Orthorhombic WFeCo2P2 from first principles

The starting structure is that of CoWP (Pnma), with half of the W replaced by Fe in one ordered arrangement.

VASP relaxed the cell in PBE, with PBE PAW potentials (P, Fe, Co, W_sv), a 450 eV cutoff, Gaussian smearing of 0.1 eV. A copy was also relaxed with the machine-learned potential MACE-MPA-0.

Computing times, on virtual CPUs of a shared server
Method | k-points | One run
PBE (VASP) | 9×5×6 | 3.5 min on 12 CPUs
MACE-MPA-0 | n/a | under 1 s on 1 CPU
One run is the wall time to compute the 12-atom cell from scratch, at fixed geometry with those k-points, plus any analysis of its bands, orbitals and charges, which differs between methods.

The density of states is a broadened average over interpolated bands, and can be 20% or more from the value at the Fermi level itself. The formation energy's elemental references include orthorhombic P. The spins were started parallel, and another order may lie lower.

The crystal is orthorhombic (Pmc21). Its primitive cell in fractional coordinates:
a, b, c = 3.597, 6.663, 5.83 Å; α, β, γ = 90°, 90°, 90°
P 0.5 0.8798 0.7667
P 0.5 0.1202 0.2667
P 0 0.6367 0.236
P 0 0.3633 0.736
Fe 0 0.0864 0.9662
Fe 0 0.9136 0.4662
Co 0.5 0.8185 0.139
Co 0.5 0.1815 0.639
Co 0 0.6867 0.8599
Co 0 0.3133 0.3599
W 0.5 0.4171 0.0322
W 0.5 0.5829 0.5322

At 0 K, MACE-MPA-0 finds no imaginary vibration in a supercell of 24 atoms.

Property | PBE | MACE-MPA-0
Formation energy (eV/atom) | −0.481 | −0.493
Spin moment per atom (μB) | 0.45 | n/a
Volume per atom (Å³) | 11.65 | 11.34
Bulk modulus (GPa) | n/a | 215
Density of states within 0.4 eV of E_F (states/eV per atom) | 0.75 | n/a

It has no band gap in PBE, and the states at the Fermi level are mainly Co d, Fe d and W d.